Computed properties of Sc4CoZnAlGa (R-3m)

This crystal was modelled from Sc4CoZnGa2 (R-3m) by making a 2 + 2 superlattice of Ga and Al (0001) planes ({111} on the underlying cubic axes).

PBEsol: plane-wave DFT (VASP), gave the structure
SevenNet-0: machine-learned potential, relaxed for itself

Computing times, on virtual CPUs of a shared Intel Xeon server
Method | k-points | One run
PBEsol (VASP) | 8×8×8 | not given
SevenNet-0 | n/a | under 1 s on 1 CPU
PBEsol+DMFT (w2dynamics) | 8×8×8 | 21 min on 16 CPUs
One run is the wall time to compute the 16-atom cell from scratch, at fixed geometry with those k-points, plus any analysis of its bands, orbitals and charges, which differs between methods. DMFT's k-points and times are for primitive cells, which can have fewer atoms, and one run covers its bands and all the iterations of its loop.

The spins were started parallel, and another order may lie lower. The k-mesh alone can make changes of about 3% in the density of states, so its trend here is hardly resolved.

The crystal is trigonal (R-3m). Its primitive cell in POSCAR format:
Sc4CoZnAlGa
1.0
2.3156 -4.0108 0
-4.6313 0 0
-2.3156 -1.3369 -15.0509
Sc Co Zn Al Ga
8 2 2 2 2
Direct
0.0594 0.1189 0.8217
0.5613 0.1226 0.3161
0.4387 0.8774 0.6839
0.9406 0.8811 0.1783
0.6859 0.3719 0.9422
0.1858 0.3717 0.4425
0.8142 0.6283 0.5575
0.3141 0.6281 0.0578
0 0 0
0.5 0 0.5
0.7511 0.5022 0.7468
0.2489 0.4978 0.2532
0.1237 0.2474 0.6289
0.8763 0.7526 0.3711
0.6243 0.2487 0.127
0.3757 0.7513 0.873

Formation energy (eV/atom): PBEsol gives −0.456, SevenNet-0 gives −0.471
Spin moment per atom (μB): PBEsol gives 0.06
Volume per atom (Å³): PBEsol gives 17.47, SevenNet-0 gives 18.05
Bulk modulus (GPa): SevenNet-0 gives 78

It has no band gap in PBEsol, and the states at the Fermi level are mainly Sc d and Co d. In Quantum ESPRESSO, PBEsol converged to another spin state. Dynamical mean-field theory (PBEsol+DMFT in w2dynamics; U = 7.3 eV and J = 0.88 eV on Co d) describes the paramagnet at 600 K. Such results depend on U and J. The paramagnet is a Fermi liquid. It has a mass enhancement of 1.5 and no large unscreened d moment.

At 0 K, SevenNet-0 finds no imaginary vibration in a supercell of 64 atoms.